Relaxed structures: MgSiAs2

The amount of Au in MgSiAs2 was varied, by putting it in place of one Si atom in cells of 64, 40 and 16 atoms. In each cell the atoms and the lattice relaxed.

Au substituting for Si in MgSiAs2 (I-42d), 6.25% Au, spin-polarized, relaxed in r2SCAN (our DFT code):
{"group": "I-4", "cell": {"a": 11.903, "c": 21.221}, "sites": [["As", "8g", 0.105, 0.1246, 0.5627], ["As", "8g", 0.1061, 0.6235, 0.5638], ["As", "8g", 0.1066, 0.6229, 0.0629], ["As", "8g", 0.1147, 0.1381, 0.0617], ["As", "8g", 0.1227, 0.8558, 0.1859], ["As", "8g", 0.1244, 0.856, 0.6875], ["As", "8g", 0.1264, 0.3566, 0.688], ["As", "8g", 0.1267, 0.3583, 0.1891], ["Au", "2a", 0, 0, 0], ["Mg", "2c", 0, 0.5, 0.25], ["Mg", "2d", 0, 0.5, 0.75], ["Mg", "4e", 0, 0, 0.2493], ["Mg", "8g", 0.0006, 0.751, 0.3746], ["Mg", "8g", 0.001, 0.7536, 0.8764], ["Mg", "8g", 0.2444, 0.7552, 0.5027], ["Si", "2b", 0, 0, 0.5], ["Si", "4f", 0, 0.5, 0.5003], ["Si", "8g", 0.0005, 0.251, 0.6255], ["Si", "8g", 0.0027, 0.2538, 0.1245], ["Si", "8g", 0.2491, 0.7508, 0.2488]]}

Au substituting for Si in MgSiAs2 (I-42d), 6.25% Au, spin-polarized, relaxed in PBEsol (our DFT code):
{"group": "I-4", "cell": {"a": 11.947, "c": 20.943}, "sites": [["As", "8g", 0.1047, 0.1248, 0.5628], ["As", "8g", 0.1062, 0.6227, 0.5642], ["As", "8g", 0.1064, 0.6227, 0.0632], ["As", "8g", 0.1143, 0.1386, 0.0602], ["As", "8g", 0.1224, 0.8559, 0.1857], ["As", "8g", 0.1243, 0.8557, 0.6872], ["As", "8g", 0.1267, 0.3578, 0.1893], ["As", "8g", 0.1269, 0.3569, 0.688], ["Au", "2a", 0, 0, 0], ["Mg", "2c", 0, 0.5, 0.25], ["Mg", "2d", 0, 0.5, 0.75], ["Mg", "4e", 0, 0, 0.2496], ["Mg", "8g", 0.001, 0.7512, 0.3744], ["Mg", "8g", 0.0018, 0.7551, 0.8769], ["Mg", "8g", 0.2435, 0.756, 0.5036], ["Si", "2b", 0, 0, 0.5], ["Si", "4f", 0, 0.5, 0.5002], ["Si", "8g", 0.0007, 0.2516, 0.6255], ["Si", "8g", 0.003, 0.2534, 0.1243], ["Si", "8g", 0.2489, 0.2491, 0.7515]]}

Au substituting for Si in MgSiAs2 (I-42d), 6.25% Au, spin-polarized, relaxed in HSE06 (our DFT code):
{"group": "I-4", "cell": {"a": 11.919, "c": 21.185}, "sites": [["As", "8g", 0.1045, 0.1246, 0.5629], ["As", "8g", 0.1057, 0.6233, 0.5641], ["As", "8g", 0.1062, 0.6226, 0.0629], ["As", "8g", 0.1149, 0.139, 0.0609], ["As", "8g", 0.1225, 0.8555, 0.1857], ["As", "8g", 0.1244, 0.8556, 0.6874], ["As", "8g", 0.1266, 0.3562, 0.688], ["As", "8g", 0.1266, 0.3578, 0.1891], ["Au", "2a", 0, 0, 0], ["Mg", "2c", 0, 0.5, 0.25], ["Mg", "2d", 0, 0.5, 0.75], ["Mg", "4e", 0, 0, 0.2494], ["Mg", "8g", 0.0008, 0.7511, 0.3745], ["Mg", "8g", 0.0013, 0.754, 0.8765], ["Mg", "8g", 0.2434, 0.756, 0.5034], ["Si", "2b", 0, 0, 0.5], ["Si", "4f", 0, 0.5, 0.5004], ["Si", "8g", 0.0008, 0.2512, 0.6256], ["Si", "8g", 0.0027, 0.2538, 0.1243], ["Si", "8g", 0.2489, 0.7508, 0.2486]]}

Au substituting for Si in MgSiAs2 (I-42d), 10% Au, spin-polarized, relaxed in r2SCAN (our DFT code):
{"group": "I-4", "cell": {"a": 13.178, "c": 10.891}, "sites": [["As", "8g", 0.0355, 0.6407, 0.877], ["As", "8g", 0.0408, 0.1677, 0.119], ["As", "8g", 0.0586, 0.1368, 0.6436], ["As", "8g", 0.0627, 0.6587, 0.3733], ["As", "8g", 0.2405, 0.2477, 0.8799], ["Au", "2b", 0, 0, 0.5], ["Mg", "2a", 0, 0, 0], ["Mg", "2c", 0, 0.5, 0.25], ["Mg", "8g", 0.0959, 0.295, 0.5058], ["Mg", "8g", 0.1021, 0.8013, 0.7592], ["Si", "2d", 0, 0.5, 0.75], ["Si", "8g", 0.1017, 0.3035, 0.9999], ["Si", "8g", 0.1029, 0.7966, 0.2415]]}

Au substituting for Si in MgSiAs2 (I-42d), 10% Au, spin-polarized, relaxed in PBEsol (our DFT code):
{"group": "I-4", "cell": {"a": 13.201, "c": 10.796}, "sites": [["As", "8g", 0.0353, 0.6403, 0.8775], ["As", "8g", 0.0403, 0.1681, 0.1181], ["As", "8g", 0.058, 0.1355, 0.6438], ["As", "8g", 0.0622, 0.659, 0.3732], ["As", "8g", 0.2411, 0.2482, 0.88], ["Au", "2b", 0, 0, 0.5], ["Mg", "2a", 0, 0, 0], ["Mg", "2c", 0, 0.5, 0.25], ["Mg", "8g", 0.0956, 0.2943, 0.5072], ["Mg", "8g", 0.1021, 0.8014, 0.7609], ["Si", "2d", 0, 0.5, 0.75], ["Si", "8g", 0.1022, 0.304, 0.9998], ["Si", "8g", 0.1032, 0.7964, 0.241]]}

Au substituting for Si in MgSiAs2 (I-42d), 25% Au, relaxed in r2SCAN (our DFT code):
16
Lattice="-3.0368 2.7619 -5.5897 3.0368 -2.7619 -5.5897 -6.1411 -5.5919 0" pbc="T T T"
Mg -6.124 -2.813 -8.371
Si -3.054 -0.017 -8.317
As -1.542 -1.262 -6.99
As -4.781 -4.453 -6.87
Mg -3.296 -8.059 -5.702
Mg -2.879 -3.091 -5.702
Si -5.912 -0.096 -5.526
Si -0.195 0.062 -5.526
As -7.678 -3.997 -4.328
As -4.57 -1.629 -4.328
As -1.189 -4.297 -4.105
As 1.155 -1.261 -4.105
Mg -3.054 -0.017 -2.901
Au -6.124 -2.813 -2.803
As -1.529 -1.534 -1.401
As -4.431 -3.934 -1.28

Au substituting for Si in MgSiAs2 (I-42d), 25% Au, relaxed in PBEsol (our DFT code):
16
Lattice="-3.0504 2.7145 -5.5375 3.0504 -2.7145 -5.5375 -6.2066 -5.5376 0" pbc="T T T"
Au -3.13 -5.51 -8.268
Si -3.077 -0.027 -8.207
As -1.525 -1.247 -6.921
As -4.841 -4.395 -6.788
Mg -3.433 -7.881 -5.704
Mg -2.826 -3.14 -5.704
Si -5.922 -0.166 -5.449
Si -0.232 0.111 -5.449
As -7.779 -3.859 -4.298
As -4.581 -1.733 -4.298
As -1.171 -4.281 -4.037
As 1.118 -1.202 -4.037
Mg -3.077 -0.027 -2.954
Mg -3.13 -5.51 -2.779
As -1.578 -1.522 -1.384
As -4.469 -3.911 -1.251

Au substituting for Si in MgSiAs2 (I-42d), 25% Au, relaxed in LDA (GPAW):
16
Lattice="-3.0239 2.6985 -5.5089 3.0239 -2.6985 -5.5089 -6.1381 -5.4886 0" pbc="T T T"
Au -3.092 -5.466 -8.204
Si -3.046 -0.023 -8.175
As -1.508 -1.238 -6.891
As -4.79 -4.327 -6.754
Mg -3.383 -7.838 -5.667
Mg -2.801 -3.093 -5.667
Si -5.863 -0.163 -5.423
Si -0.23 0.117 -5.423
As -7.705 -3.827 -4.263
As -4.526 -1.708 -4.263
As -1.166 -4.245 -4.031
As 1.121 -1.197 -4.031
Mg -3.046 -0.023 -2.924
Mg -3.092 -5.466 -2.78
As -1.561 -1.506 -1.383
As -4.417 -3.906 -1.245
